Relaxed structures: HfZrTi2Se8

In a sheet of HfZrTi2Se8, one Se atom in 32 (next to 2 Ti and 1 Zr) was replaced by S, As or Br. All runs used one cell of 48 atoms, in which the atoms and the in-plane lattice relaxed.

A sheet of HfZrTi2Se8, relaxed in r2SCAN:
48
Lattice="14.7432 0 0 -7.3716 12.772 0 0 0 16.1908" pbc="T T F"
Se 1.857 1.134 6.54
Se 5.514 1.134 6.54
Se 9.229 1.134 6.54
Se 12.886 1.134 6.54
Se -1.829 7.52 6.54
Se 1.829 7.52 6.54
Se 5.543 7.52 6.54
Se 9.2 7.52 6.54
Se 0 4.197 6.586
Se 3.686 4.18 6.582
Se 7.372 4.197 6.586
Se 11.057 4.18 6.582
Se -3.686 10.583 6.586
Se 0 10.566 6.582
Se 3.686 10.583 6.586
Se 7.372 10.566 6.582
Zr 0 0 8.095
Hf 3.686 0 8.095
Zr 7.372 0 8.095
Hf 11.057 0 8.095
Ti -1.843 3.193 8.095
Ti 1.843 3.193 8.095
Ti 5.529 3.193 8.095
Ti 9.215 3.193 8.095
Zr -3.686 6.386 8.095
Hf 0 6.386 8.095
Zr 3.686 6.386 8.095
Hf 7.372 6.386 8.095
Ti -5.529 9.579 8.095
Ti -1.843 9.579 8.095
Ti 1.843 9.579 8.095
Ti 5.529 9.579 8.095
Se 0 2.206 9.609
Se 3.686 2.189 9.604
Se 7.372 2.206 9.609
Se 11.057 2.189 9.604
Se -3.686 8.592 9.609
Se 0 8.575 9.604
Se 3.686 8.592 9.609
Se 7.372 8.575 9.604
Se -1.829 5.252 9.651
Se 1.829 5.252 9.651
Se 5.543 5.252 9.651
Se 9.2 5.252 9.651
Se -5.514 11.638 9.651
Se -1.857 11.638 9.651
Se 1.857 11.638 9.651
Se 5.514 11.638 9.651

A sheet of HfZrTi2Se8, relaxed in PBEsol:
48
Lattice="14.4123 0 0 -7.2062 12.4949 0 0 0 16.1908" pbc="T T F"
Se 1.814 1.113 6.511
Se 5.392 1.113 6.511
Se 9.021 1.113 6.511
Se 12.598 1.113 6.511
Se -1.789 7.361 6.511
Se 1.789 7.361 6.511
Se 5.417 7.361 6.511
Se 8.995 7.361 6.511
Se 0 4.102 6.563
Se 3.603 4.087 6.559
Se 7.206 4.102 6.563
Se 10.809 4.087 6.559
Se -3.603 10.35 6.563
Se 0 10.335 6.559
Se 3.603 10.35 6.563
Se 7.206 10.335 6.559
Zr 0 0 8.095
Hf 3.603 0 8.095
Zr 7.206 0 8.095
Hf 10.809 0 8.095
Ti -1.802 3.124 8.095
Ti 1.802 3.124 8.095
Ti 5.405 3.124 8.095
Ti 9.008 3.124 8.095
Zr -3.603 6.247 8.095
Hf 0 6.247 8.095
Zr 3.603 6.247 8.095
Hf 7.206 6.247 8.095
Ti -5.405 9.371 8.095
Ti -1.802 9.371 8.095
Ti 1.802 9.371 8.095
Ti 5.405 9.371 8.095
Se 3.603 2.145 9.628
Se 10.809 2.145 9.628
Se 0 2.16 9.632
Se 7.206 2.16 9.632
Se -3.603 8.408 9.632
Se 0 8.393 9.628
Se 3.603 8.408 9.632
Se 7.206 8.393 9.628
Se -1.789 5.134 9.68
Se 1.789 5.134 9.68
Se 5.417 5.134 9.68
Se 8.995 5.134 9.68
Se -5.392 11.382 9.68
Se -1.814 11.382 9.68
Se 1.814 11.382 9.68
Se 5.392 11.382 9.68

S substituting for Se (next to 2 Ti and 1 Zr) in a sheet of HfZrTi2Se8, 1 in 32, relaxed in r2SCAN:
48
Lattice="14.7257 0 0 -7.3628 12.757 0 0 0 16.1908" pbc="T T F"
Se 1.862 1.122 6.526
Se 5.51 1.133 6.547
Se 9.216 1.133 6.547
Se 12.864 1.122 6.526
Se -1.829 7.514 6.544
Se 1.829 7.514 6.544
Se 5.538 7.512 6.548
Se 9.188 7.512 6.548
Se 0 4.208 6.557
Se 3.675 4.173 6.579
Se 7.363 4.195 6.592
Se 11.051 4.173 6.579
Se -3.682 10.569 6.594
Se 0 10.555 6.592
Se 3.682 10.569 6.594
Se 7.363 10.568 6.589
Zr 0 0.025 8.114
Hf 3.678 0.002 8.1
Hf 11.048 0.002 8.1
Ti -1.812 3.176 8.09
Ti 1.812 3.176 8.09
Ti 5.517 3.187 8.097
Ti 9.208 3.187 8.097
Hf 0 6.377 8.092
Zr 3.678 6.37 8.1
Hf 7.363 6.378 8.108
Zr 11.047 6.37 8.1
Ti -1.843 9.567 8.107
Ti 1.843 9.567 8.107
Ti 5.525 9.569 8.1
Ti 9.201 9.569 8.1
Zr 0 12.756 8.11
S 0 2.216 9.414
Se 3.663 2.191 9.603
Se 7.363 2.209 9.615
Se 11.063 2.191 9.603
Se -1.818 5.229 9.65
Se 1.818 5.229 9.65
Se -3.685 8.579 9.616
Se 0 8.558 9.612
Se 3.685 8.579 9.616
Se 7.363 8.569 9.615
Se 5.532 5.244 9.66
Se 9.193 5.244 9.66
Se -5.514 11.635 9.66
Se -1.859 11.626 9.662
Se 1.859 11.626 9.662
Se 5.514 11.635 9.66

S substituting for Se (next to 2 Ti and 1 Zr) in a sheet of HfZrTi2Se8, 1 in 32, relaxed in PBEsol:
48
Lattice="14.3957 0 0 -7.1979 12.4797 0 0 0 16.1908" pbc="T T F"
Se 1.817 1.101 6.501
Se 5.387 1.11 6.517
Se 9.009 1.11 6.517
Se 12.579 1.101 6.501
Se 0 4.111 6.538
Se -1.788 7.355 6.513
Se 1.788 7.355 6.513
Se 5.412 7.354 6.515
Se 8.983 7.354 6.515
Se 3.591 4.077 6.556
Se 7.198 4.097 6.566
Se 10.804 4.077 6.556
Se -3.6 10.336 6.569
Se 0 10.323 6.568
Se 3.6 10.336 6.569
Se 7.198 10.338 6.567
Zr 0 0.029 8.119
Hf 3.595 0.003 8.101
Hf 10.801 0.003 8.101
Ti -1.77 3.111 8.097
Ti 1.77 3.111 8.097
Ti 5.394 3.117 8.098
Ti 9.002 3.117 8.098
Hf 0 6.241 8.093
Zr 3.597 6.232 8.096
Hf 7.198 6.239 8.101
Zr 10.799 6.232 8.096
Ti -1.804 9.359 8.106
Ti 1.804 9.359 8.106
Ti 5.402 9.363 8.101
Ti 8.994 9.363 8.101
Zr 0 12.477 8.109
S 0 2.173 9.442
Se 3.584 2.148 9.628
Se 10.811 2.148 9.628
Se 7.198 2.164 9.637
Se -3.603 8.393 9.637
Se 0 8.376 9.635
Se 3.603 8.393 9.637
Se 7.198 8.384 9.637
Se -1.781 5.115 9.679
Se 1.781 5.115 9.679
Se 5.408 5.127 9.686
Se 8.987 5.127 9.686
Se -5.39 11.374 9.691
Se -1.816 11.368 9.691
Se 1.816 11.368 9.691
Se 5.39 11.374 9.691

As substituting for Se (next to 2 Ti and 1 Zr) in a sheet of HfZrTi2Se8, 1 in 32, relaxed in r2SCAN:
48
Lattice="14.7094 0 0 -7.3547 12.7303 0 0 0 16.1908" pbc="T T F"
Se 1.862 1.122 6.526
Se 5.503 1.123 6.533
Se 9.207 1.123 6.533
Se 12.848 1.122 6.526
Se -1.821 7.498 6.531
Se 1.821 7.498 6.531
Se 5.531 7.502 6.531
Se 9.178 7.502 6.531
Se 0 4.196 6.569
Se 3.681 4.162 6.56
Se 7.355 4.186 6.572
Se 11.028 4.162 6.56
Se 0 10.538 6.584
Se 7.355 10.537 6.577
Se -3.677 10.55 6.585
Se 3.677 10.55 6.585
Zr 0 0.024 8.102
Hf 3.668 0.009 8.105
Zr 7.355 0.016 8.114
Hf 11.041 0.009 8.105
Ti -1.771 3.151 8.13
Ti 1.771 3.151 8.13
Ti 5.491 3.186 8.074
Ti 9.218 3.186 8.074
Zr 3.667 6.339 8.076
Zr 11.043 6.339 8.076
Hf 0 6.361 8.1
Hf 7.355 6.359 8.085
Ti -5.516 9.549 8.096
Ti 5.516 9.549 8.096
Ti -1.841 9.55 8.099
Ti 1.841 9.55 8.099
As 0 2.218 9.634
Se 3.685 2.182 9.615
Se 7.355 2.212 9.606
Se 11.025 2.182 9.615
Se 5.528 5.235 9.648
Se 9.182 5.235 9.648
Se 7.355 8.544 9.607
Se -3.678 8.557 9.607
Se 0 8.551 9.611
Se 3.678 8.557 9.607
Se -1.819 5.246 9.668
Se 1.819 5.246 9.668
Se -5.501 11.601 9.665
Se -1.856 11.597 9.662
Se 1.856 11.597 9.662
Se 5.501 11.601 9.665

As substituting for Se (next to 2 Ti and 1 Zr) in a sheet of HfZrTi2Se8, 1 in 32, relaxed in PBEsol:
48
Lattice="14.3964 0 0 -7.1982 12.4685 0 0 0 16.1908" pbc="T T F"
Se 1.821 1.102 6.499
Se 5.387 1.105 6.51
Se 9.009 1.105 6.51
Se 12.575 1.102 6.499
Se 0 4.108 6.541
Se 3.592 4.071 6.541
Se 10.804 4.071 6.541
Se -1.785 7.35 6.507
Se 1.785 7.35 6.507
Se 5.411 7.352 6.509
Se 8.985 7.352 6.509
Se 7.198 4.095 6.553
Se -3.598 10.328 6.565
Se 0 10.319 6.564
Se 3.598 10.328 6.565
Se 7.198 10.326 6.558
Zr 0 0.018 8.106
Hf 3.588 0.01 8.104
Zr 7.198 0.007 8.113
Hf 10.809 0.01 8.104
Ti -1.745 3.093 8.116
Ti 1.745 3.093 8.116
Ti 5.38 3.115 8.077
Ti 9.016 3.115 8.077
Hf 0 6.233 8.096
Zr 3.587 6.208 8.081
Hf 7.198 6.23 8.09
Zr 10.809 6.208 8.081
Ti -5.397 9.351 8.095
Ti -1.805 9.353 8.102
Ti 1.805 9.353 8.102
Ti 5.397 9.351 8.095
Se 3.603 2.142 9.635
Se 10.793 2.142 9.635
As 0 2.181 9.648
Se 7.198 2.169 9.627
Se -3.6 8.384 9.629
Se 0 8.376 9.631
Se 3.6 8.384 9.629
Se 7.198 8.374 9.629
Se -1.779 5.13 9.691
Se 1.779 5.13 9.691
Se 5.407 5.123 9.673
Se 8.989 5.123 9.673
Se -5.386 11.361 9.691
Se -1.815 11.356 9.687
Se 1.815 11.356 9.687
Se 5.386 11.361 9.691

Br substituting for Se (next to 2 Ti and 1 Zr) in a sheet of HfZrTi2Se8, 1 in 32, relaxed in r2SCAN:
48
Lattice="14.759 0 0 -7.3795 12.7789 0 0 0 16.1908" pbc="T T F"
Se 5.53 1.146 6.531
Se 9.229 1.146 6.531
Se -1.841 7.518 6.546
Se 1.841 7.518 6.546
Se 1.849 1.144 6.551
Se 12.91 1.144 6.551
Se 0 4.162 6.624
Se 3.733 4.221 6.554
Se 7.38 4.216 6.597
Se 11.026 4.221 6.554
Se 5.551 7.517 6.556
Se 9.208 7.517 6.556
Se 7.38 10.541 6.569
Se -3.69 10.58 6.585
Se 0 10.56 6.562
Se 3.69 10.58 6.585
Ti 2.021 3.268 8
Ti 12.738 3.268 8
Zr 7.38 12.683 8.038
Ti 5.591 3.185 8.124
Ti 9.168 3.185 8.124
Zr -3.705 6.442 8.141
Hf 0 6.362 8.074
Zr 3.705 6.442 8.141
Hf 7.38 6.399 8.14
Ti -5.514 9.575 8.117
Ti -1.824 9.581 8.092
Ti 1.824 9.581 8.092
Ti 5.514 9.575 8.117
Hf -3.679 12.772 8.07
Zr 0 12.755 8.07
Hf 3.679 12.772 8.07
Se 3.695 2.196 9.586
Se 7.38 2.182 9.635
Se 11.064 2.196 9.586
Se -1.841 5.227 9.636
Se 1.841 5.227 9.636
Se -3.679 8.611 9.643
Se 0 8.566 9.6
Se 3.679 8.611 9.643
Se 7.38 8.591 9.623
Se -5.52 11.652 9.642
Se -1.857 11.651 9.644
Se 1.857 11.651 9.644
Se 5.52 11.652 9.642
Br 0 2.152 9.66
Se 5.552 5.253 9.676
Se 9.207 5.253 9.676

Br substituting for Se (next to 2 Ti and 1 Zr) in a sheet of HfZrTi2Se8, 1 in 32, relaxed in PBEsol:
48
Lattice="14.434 0 0 -7.217 12.5043 0 0 0 16.1908" pbc="T T F"
Se 1.804 1.124 6.524
Se 5.41 1.127 6.503
Se 9.024 1.127 6.503
Se 12.63 1.124 6.524
Se 3.651 4.122 6.542
Se 10.783 4.122 6.542
Se -1.803 7.359 6.518
Se 1.803 7.359 6.518
Se 5.425 7.359 6.524
Se 9.009 7.359 6.524
Se 0 10.328 6.543
Se 7.217 10.305 6.549
Se 0 4.075 6.596
Se 7.217 4.121 6.569
Se -3.61 10.35 6.559
Se 3.61 10.35 6.559
Ti 1.955 3.19 8.021
Ti 12.479 3.19 8.021
Zr 7.217 12.422 8.045
Ti 5.451 3.121 8.121
Ti 8.983 3.121 8.121
Hf 0 6.227 8.081
Hf 7.217 6.249 8.126
Zr -3.624 6.302 8.136
Zr 3.624 6.302 8.136
Ti -5.405 9.365 8.116
Ti -1.784 9.377 8.09
Ti 1.784 9.377 8.09
Ti 5.405 9.365 8.116
Hf -3.599 12.491 8.069
Zr 0 12.495 8.072
Hf 3.599 12.491 8.069
Se 3.616 2.154 9.612
Se 10.818 2.154 9.612
Se 0 8.393 9.623
Se 7.217 8.41 9.644
Br 0 2.12 9.663
Se 7.217 2.137 9.654
Se -1.8 5.117 9.669
Se 1.8 5.117 9.669
Se 5.433 5.137 9.702
Se 9.001 5.137 9.702
Se -3.598 8.427 9.663
Se 3.598 8.427 9.663
Se -5.397 11.397 9.669
Se -1.818 11.397 9.669
Se 1.818 11.397 9.669
Se 5.397 11.397 9.669
